Relaxed structures: CsKCdSn

One point defect at a time was put into CsKCdSn: Cd-on-Sn antisite (site 2 of 2); Cs vacancy; K interstitial. The perfect cell has 32 atoms. Its lattice was held, and the atoms relaxed.

CsKCdSn (Amm2), relaxed in r2SCAN:
{"group": "Amm2", "cell": {"a": 6.735, "b": 11.582, "c": 8.797}, "sites": [["Cd", "4c", 0.2478, 0, 0.3584], ["Cs", "4d", 0, 0.1695, 0.9959], ["K", "4e", 0.5, 0.1686, 0.7041], ["Sn", "2a", 0, 0, 0.6097], ["Sn", "2b", 0.5, 0, 0.1094]]}

CsKCdSn (Amm2), relaxed in PBEsol:
{"group": "Amm2", "cell": {"a": 6.619, "b": 11.397, "c": 8.658}, "sites": [["Cd", "4c", 0.2479, 0, 0.3581], ["Cs", "4d", 0, 0.1702, 0.9968], ["K", "4e", 0.5, 0.1699, 0.7039], ["Sn", "2a", 0, 0, 0.614], ["Sn", "2b", 0.5, 0, 0.1044]]}

CsKCdSn (Amm2), relaxed in r2SCAN+D3(BJ)-ATM:
{"group": "Amm2", "cell": {"a": 6.663, "b": 11.482, "c": 8.739}, "sites": [["Cd", "4c", 0.2482, 0, 0.3581], ["Cs", "4d", 0, 0.17, 0.9951], ["K", "4e", 0.5, 0.1689, 0.7058], ["Sn", "2a", 0, 0, 0.6114], ["Sn", "2b", 0.5, 0, 0.1067]]}

A neutral Cd-on-Sn antisite (site 2 of 2) in CsKCdSn (Amm2), 32-atom cell, relaxed in r2SCAN:
{"group": "Amm2", "cell": {"a": 11.582, "b": 13.47, "c": 17.593}, "sites": [["Cd", "2a", 0, 0, 0.7045], ["Cd", "4d", 0, 0.1048, 0.5596], ["Cd", "4d", 0, 0.122, 0.0747], ["Cd", "4e", 0.5, 0.1255, 0.3198], ["Cd", "4e", 0.5, 0.1256, 0.8206], ["Cs", "8f", 0.1719, 0.2498, 0.7514], ["Cs", "8f", 0.3303, 0.2485, 0.5019], ["K", "4c", 0.1715, 0, 0.9034], ["K", "4c", 0.1723, 0, 0.3964], ["K", "4c", 0.332, 0, 0.1475], ["K", "4c", 0.336, 0, 0.6436], ["Sn", "2a", 0, 0, 0.2017], ["Sn", "2b", 0.5, 0, 0.4442], ["Sn", "2b", 0.5, 0, 0.9456], ["Sn", "4d", 0, 0.2446, 0.949], ["Sn", "4e", 0.5, 0.2499, 0.1946]]}

A neutral Cd-on-Sn antisite (site 2 of 2) in CsKCdSn (Amm2), 32-atom cell, relaxed in PBEsol:
{"group": "Amm2", "cell": {"a": 11.397, "b": 13.237, "c": 17.316}, "sites": [["Cd", "2a", 0, 0, 0.7089], ["Cd", "4d", 0, 0.107, 0.5625], ["Cd", "4d", 0, 0.1228, 0.074], ["Cd", "4e", 0.5, 0.1238, 0.8204], ["Cd", "4e", 0.5, 0.1249, 0.3192], ["Cs", "8f", 0.1736, 0.2494, 0.2513], ["Cs", "8f", 0.3306, 0.2492, 0.501], ["K", "4c", 0.1726, 0, 0.9036], ["K", "4c", 0.1731, 0, 0.3962], ["K", "4c", 0.3317, 0, 0.1475], ["K", "4c", 0.3347, 0, 0.6438], ["Sn", "2a", 0, 0, 0.2027], ["Sn", "2b", 0.5, 0, 0.4466], ["Sn", "2b", 0.5, 0, 0.9488], ["Sn", "4d", 0, 0.2467, 0.9462], ["Sn", "4e", 0.5, 0.2488, 0.6922]]}

A neutral Cd-on-Sn antisite (site 2 of 2) in CsKCdSn (Amm2), 32-atom cell, relaxed in r2SCAN+D3(BJ)-ATM:
{"group": "Amm2", "cell": {"a": 11.482, "b": 13.326, "c": 17.478}, "sites": [["Cd", "2a", 0, 0, 0.7055], ["Cd", "4d", 0, 0.1054, 0.5599], ["Cd", "4d", 0, 0.1222, 0.0747], ["Cd", "4e", 0.5, 0.1253, 0.3201], ["Cd", "4e", 0.5, 0.1255, 0.8208], ["Cs", "8f", 0.1723, 0.2492, 0.7516], ["Cs", "8f", 0.3297, 0.2485, 0.5024], ["K", "4c", 0.1721, 0, 0.9028], ["K", "4c", 0.1725, 0, 0.3958], ["K", "4c", 0.3317, 0, 0.1469], ["K", "4c", 0.3357, 0, 0.643], ["Sn", "2a", 0, 0, 0.2027], ["Sn", "2b", 0.5, 0, 0.4457], ["Sn", "2b", 0.5, 0, 0.9469], ["Sn", "4d", 0, 0.2443, 0.9477], ["Sn", "4e", 0.5, 0.2498, 0.1938]]}

A neutral Cs vacancy in CsKCdSn (Amm2), 32-atom cell, spin-polarized, relaxed in r2SCAN:
31
Lattice="-6.7352 0 8.7967 -6.7352 0 -8.7967 0 -11.5823 0" pbc="T T T"
Cs -6.735 -2.166 -8.772
Cs -6.735 -9.715 -8.691
Sn -6.735 -0.048 -5.285
Cs -6.735 -7.411 -4.43
Cd -8.393 -11.534 -3.081
Cd -5.078 -11.534 -3.081
K -9.285 -3.623 -2.436
K -4.185 -3.623 -2.436
K -10.06 -7.656 -1.757
K -3.411 -7.656 -1.757
Sn -6.735 -5.807 -0.998
Sn -10.102 -11.573 -0.895
Sn -3.369 -11.573 -0.895
Cs -6.735 -9.598 0.086
Cs -6.735 -1.956 0.198
Cd -8.36 -5.736 1.227
Cd -5.11 -5.736 1.227
Cd -11.71 -5.821 1.289
Cd -1.76 -5.821 1.289
K -10.297 -2.071 2.58
K -3.173 -2.071 2.58
K -10.119 -9.714 2.684
K -3.351 -9.714 2.684
Sn -10.007 -5.837 3.438
Sn -3.463 -5.837 3.438
Sn -6.735 -0.028 3.51
Cs -6.735 -7.79 4.455
Cs -6.735 -3.835 4.623
Cd -8.417 -0.021 5.708
Cd -5.054 -0.021 5.708
Sn -6.735 -5.973 7.935

A neutral Cs vacancy in CsKCdSn (Amm2), 32-atom cell, spin-polarized, relaxed in PBEsol:
31
Lattice="-6.6187 0 8.6582 -6.6187 0 -8.6582 0 -11.3966 0" pbc="T T T"
Cs -6.619 -9.506 -8.619
Sn -6.619 -11.296 -5.263
Cs -6.619 -7.193 -4.403
Cd -8.234 -11.353 -3.041
Cd -5.003 -11.353 -3.041
K -9.456 -3.689 -2.128
K -3.782 -3.689 -2.128
K -9.894 -7.612 -1.772
K -3.344 -7.612 -1.772
Sn -6.619 -5.735 -1.029
Sn -9.912 -0.026 -0.853
Sn -3.325 -0.026 -0.853
Cs 0 -2.045 -0.001
Cs -6.619 -9.443 0.076
Cs -6.619 -1.962 0.161
Cd -11.522 -5.689 1.211
Cd -8.215 -5.66 1.206
Cd -5.023 -5.66 1.206
Cd -1.716 -5.689 1.211
K -9.965 -9.526 2.62
K -3.272 -9.526 2.62
K -10.203 -2.086 2.648
K -3.034 -2.086 2.648
Sn -9.846 -5.751 3.397
Sn -3.392 -5.751 3.397
Sn -6.619 -0.011 3.415
Cs -6.619 -7.652 4.367
Cs -6.619 -3.753 4.447
Cd -8.288 -0.017 5.604
Cd -4.949 -0.017 5.604
Sn -6.619 -5.778 7.709

A neutral Cs vacancy in CsKCdSn (Amm2), 32-atom cell, spin-polarized, relaxed in r2SCAN+D3(BJ)-ATM:
31
Lattice="-6.6631 0 8.739 -6.6631 0 -8.739 0 -11.482 0" pbc="T T T"
Cs -6.663 -9.601 -8.559
Sn -6.663 -0.224 -5.247
Cs -6.663 -7.457 -4.35
Cd -8.304 -11.405 -3.058
Cd -5.022 -11.405 -3.058
K -9.078 -3.524 -2.561
K -4.248 -3.524 -2.561
K -9.962 -7.521 -1.731
K -3.364 -7.521 -1.731
Sn -6.663 -5.705 -0.998
Sn -9.995 -11.398 -0.868
Sn -3.331 -11.398 -0.868
Cs -6.663 -9.461 0.13
Cs -6.663 -1.899 0.151
Cd -8.276 -5.674 1.231
Cd -5.051 -5.674 1.231
Cd -11.6 -5.774 1.324
Cd -1.727 -5.774 1.324
K -10.137 -2.094 2.486
K -3.189 -2.094 2.486
K -10 -9.666 2.663
K -3.326 -9.666 2.663
Sn -9.897 -5.847 3.456
Sn -3.429 -5.847 3.456
Sn -6.663 -0.087 3.472
Cs -6.663 -7.78 4.479
Cs -6.663 -3.838 4.617
Cd -8.327 -0.015 5.677
Cd -4.999 -0.015 5.677
Sn -6.663 -5.908 7.894
Cs -6.663 -2.132 8.732

A neutral K interstitial in CsKCdSn (Amm2), 32-atom cell, relaxed in r2SCAN:
33
Lattice="-6.7352 0 8.7967 -6.7352 0 -8.7967 0 -11.5823 0" pbc="T T T"
Sn -6.444 -11.441 -5.448
Cs -6.845 -7.642 -4.469
Cs -6.75 -3.761 -4.322
K -3.368 -9.361 -4.101
Cd -8.307 -11.566 -3.38
Cd -5.132 -0.371 -3.046
K -10.103 -7.658 -2.091
K -10.103 -3.901 -1.858
K -3.368 -3.768 -1.825
Sn -10.103 -0.112 -1.284
K -3.368 -7.371 -1.228
Sn -6.855 -5.912 -0.981
Sn -3.368 -0.16 -0.888
Cs -6.642 -9.773 -0.153
Cs -13.338 -2.094 0.111
Cs -6.868 -2.094 0.111
Cd -5.194 -5.685 1.236
Cd -1.541 -5.685 1.236
Cd -11.716 -5.82 1.268
Cd -8.49 -5.82 1.268
K -10.103 -9.367 1.432
K -3.368 -1.979 2.525
K -3.368 -9.736 2.585
K -10.103 -1.889 2.618
Sn -7.027 -11.441 3.349
Sn -3.368 -5.716 3.326
Sn -10.103 -5.784 3.543
Cs -6.625 -7.642 4.328
Cs -6.72 -3.761 4.475
Cd -5.163 -11.566 5.417
Cd -8.338 -0.371 5.751
Sn -6.616 -5.912 7.816
Cs -6.828 -9.773 8.644

A neutral K interstitial in CsKCdSn (Amm2), 32-atom cell, relaxed in PBEsol:
33
Lattice="-6.6187 0 8.6582 -6.6187 0 -8.6582 0 -11.3966 0" pbc="T T T"
Sn -6.361 -11.245 -5.399
Cs -6.721 -7.515 -4.412
Cs -6.634 -3.693 -4.259
K -3.309 -9.212 -4.008
Cd -8.183 -11.388 -3.313
Cd -5.063 -0.386 -3.008
K -9.928 -7.573 -2.059
K -9.928 -3.834 -1.823
K -3.309 -3.698 -1.801
K -3.309 -7.26 -1.191
Sn -9.928 -0.136 -1.194
Sn -6.726 -5.828 -1.003
Sn -3.309 -0.159 -0.859
Cs -6.521 -9.623 -0.166
Cs -13.117 -2.074 0.101
Cs -6.739 -2.074 0.101
Cd -11.518 -5.713 1.245
Cd -8.338 -5.713 1.245
Cd -5.105 -5.582 1.229
Cd -1.513 -5.582 1.229
K -9.928 -9.175 1.415
K -3.309 -9.558 2.541
K -3.309 -1.954 2.487
K -9.928 -1.856 2.569
Sn -6.877 -11.245 3.259
Sn -3.309 -5.615 3.326
Sn -9.928 -5.679 3.518
Cs -6.517 -7.515 4.246
Cs -6.603 -3.693 4.399
Cd -5.054 -11.388 5.345
Cd -8.175 -0.386 5.651
Sn -6.511 -5.828 7.655
Cs -6.716 -9.623 8.492

A neutral K interstitial in CsKCdSn (Amm2), 32-atom cell, relaxed in r2SCAN+D3(BJ)-ATM:
33
Lattice="-6.6631 0 8.739 -6.6631 0 -8.739 0 -11.482 0" pbc="T T T"
Sn -6.378 -11.332 -5.428
Cs -6.773 -7.575 -4.435
Cs -6.684 -3.716 -4.282
K -3.332 -9.265 -4.081
Cd -8.23 -11.463 -3.358
Cd -5.079 -0.37 -3.028
K -9.995 -7.616 -2.083
K -9.995 -3.877 -1.854
K -3.332 -3.749 -1.821
K -3.332 -7.333 -1.234
Sn -9.995 -0.133 -1.247
Sn -6.779 -5.87 -0.99
Sn -3.332 -0.156 -0.867
Cs -6.577 -9.69 -0.148
Cs -13.202 -2.087 0.118
Cs -6.787 -2.087 0.118
Cd -5.134 -5.637 1.23
Cd -1.529 -5.637 1.23
Cd -11.594 -5.763 1.264
Cd -8.395 -5.763 1.264
K -9.995 -9.274 1.427
K -3.332 -9.631 2.547
K -3.332 -1.953 2.504
K -9.995 -1.883 2.574
Sn -6.948 -11.332 3.311
Sn -3.332 -5.655 3.33
Sn -9.995 -5.712 3.54
Cs -6.553 -7.575 4.304
Cs -6.642 -3.716 4.457
Cd -5.096 -11.463 5.381
Cd -8.247 -0.37 5.711
Sn -6.547 -5.87 7.749
Cs -6.749 -9.69 8.591
